Relaxed structures: Sc3RuAl2

In Sc3RuAl2, a fraction x of the Sc atoms was replaced by Ti. Every composition used one cell of 12 atoms with 6 of these sites, and the atoms and the lattice relaxed.

Sc3RuAl2 (P4/mmm), relaxed in mBEEF (VASP):
{"group": "P4/mmm", "cell": {"a": 3.313, "c": 9.955}, "sites": [["Al", "2h", 0.5, 0.5, 0.1749], ["Ru", "1d", 0.5, 0.5, 0.5], ["Sc", "1a", 0, 0, 0], ["Sc", "2g", 0, 0, 0.3492]]}

Sc3RuAl2 (P4/mmm), relaxed in r2SCAN+D3(BJ)-ATM (our DFT code):
{"group": "P4/mmm", "cell": {"a": 3.299, "c": 9.964}, "sites": [["Al", "2h", 0.5, 0.5, 0.1765], ["Ru", "1d", 0.5, 0.5, 0.5], ["Sc", "1a", 0, 0, 0], ["Sc", "2g", 0, 0, 0.3509]]}

Sc2TiRuAl2 (I4mm), relaxed in PBEsol (our DFT code):
{"group": "I4mm", "cell": {"a": 4.543, "c": 19.585}, "sites": [["Al", "4b", 0, 0.5, 0.088], ["Al", "4b", 0, 0.5, 0.4176], ["Ru", "4b", 0, 0.5, 0.2442], ["Sc", "2a", 0, 0, 0.004], ["Sc", "2a", 0, 0, 0.326], ["Sc", "2a", 0, 0, 0.6701], ["Sc", "2a", 0, 0, 0.8241], ["Ti", "2a", 0, 0, 0.1754], ["Ti", "2a", 0, 0, 0.5009]]}

Sc3Ti3Ru2Al4 (I4/mmm), relaxed in PBEsol (our DFT code):
{"group": "I4/mmm", "cell": {"a": 4.498, "c": 19.435}, "sites": [["Al", "8g", 0, 0.5, 0.0874], ["Ru", "4d", 0, 0.5, 0.25], ["Sc", "2a", 0, 0, 0], ["Sc", "4e", 0, 0, 0.3279], ["Ti", "2b", 0, 0, 0.5], ["Ti", "4e", 0, 0, 0.1766]]}

Sc3Ti3Ru2Al4 (I4/mmm), relaxed in mBEEF (VASP):
{"group": "I4/mmm", "cell": {"a": 4.517, "c": 19.49}, "sites": [["Al", "8g", 0, 0.5, 0.087], ["Ru", "4d", 0, 0.5, 0.25], ["Sc", "2a", 0, 0, 0], ["Sc", "4e", 0, 0, 0.3285], ["Ti", "2b", 0, 0, 0.5], ["Ti", "4e", 0, 0, 0.1762]]}

Sc3Ti3Ru2Al4 (I4/mmm), relaxed in r2SCAN+D3(BJ)-ATM (our DFT code):
{"group": "I4/mmm", "cell": {"a": 4.525, "c": 19.366}, "sites": [["Al", "8g", 0, 0.5, 0.0871], ["Ru", "4d", 0, 0.5, 0.25], ["Sc", "2a", 0, 0, 0], ["Sc", "4e", 0, 0, 0.3286], ["Ti", "2b", 0, 0, 0.5], ["Ti", "4e", 0, 0, 0.1759]]}

Sc3Ti3Ru2Al4 (I4/mmm), relaxed in HSE06 (our DFT code):
{"group": "I4/mmm", "cell": {"a": 4.526, "c": 19.424}, "sites": [["Al", "8g", 0, 0.5, 0.0869], ["Ru", "4d", 0, 0.5, 0.25], ["Sc", "2a", 0, 0, 0], ["Sc", "4e", 0, 0, 0.329], ["Ti", "2b", 0, 0, 0.5], ["Ti", "4e", 0, 0, 0.1763]]}

ScTi5Ru2Al4 (I4mm), relaxed in PBEsol (our DFT code):
{"group": "I4mm", "cell": {"a": 4.45, "c": 18.845}, "sites": [["Al", "4b", 0, 0.5, 0.0829], ["Al", "4b", 0, 0.5, 0.4125], ["Ru", "4b", 0, 0.5, 0.2539], ["Sc", "2a", 0, 0, 0.6723], ["Ti", "2a", 0, 0, 0.1761], ["Ti", "2a", 0, 0, 0.3282], ["Ti", "2a", 0, 0, 0.4969], ["Ti", "2a", 0, 0, 0.829], ["Ti", "2a", 0, 0, 0.999]]}

Ti3RuAl2 (P4/mmm), relaxed in r2SCAN (our DFT code):
{"group": "P4/mmm", "cell": {"a": 3.133, "c": 9.414}, "sites": [["Al", "2h", 0.5, 0.5, 0.1749], ["Ru", "1d", 0.5, 0.5, 0.5], ["Ti", "1a", 0, 0, 0], ["Ti", "2g", 0, 0, 0.3456]]}

Ti3RuAl2 (P4/mmm), relaxed in PBEsol (our DFT code):
{"group": "P4/mmm", "cell": {"a": 3.112, "c": 9.403}, "sites": [["Al", "2h", 0.5, 0.5, 0.1755], ["Ru", "1d", 0.5, 0.5, 0.5], ["Ti", "1a", 0, 0, 0], ["Ti", "2g", 0, 0, 0.3472]]}

Ti3RuAl2 (P4/mmm), relaxed in mBEEF (VASP):
{"group": "P4/mmm", "cell": {"a": 3.115, "c": 9.406}, "sites": [["Al", "2h", 0.5, 0.5, 0.1743], ["Ru", "1d", 0.5, 0.5, 0.5], ["Ti", "1a", 0, 0, 0], ["Ti", "2g", 0, 0, 0.3452]]}

Ti3RuAl2 (P4/mmm), relaxed in r2SCAN+D3(BJ)-ATM (our DFT code):
{"group": "P4/mmm", "cell": {"a": 3.127, "c": 9.354}, "sites": [["Al", "2h", 0.5, 0.5, 0.1745], ["Ru", "1d", 0.5, 0.5, 0.5], ["Ti", "1a", 0, 0, 0], ["Ti", "2g", 0, 0, 0.345]]}

Ti3RuAl2 (P4/mmm), relaxed in HSE06 (our DFT code):
{"group": "P4/mmm", "cell": {"a": 3.123, "c": 9.372}, "sites": [["Al", "2h", 0.5, 0.5, 0.1749], ["Ru", "1d", 0.5, 0.5, 0.5], ["Ti", "1a", 0, 0, 0], ["Ti", "2g", 0, 0, 0.3452]]}
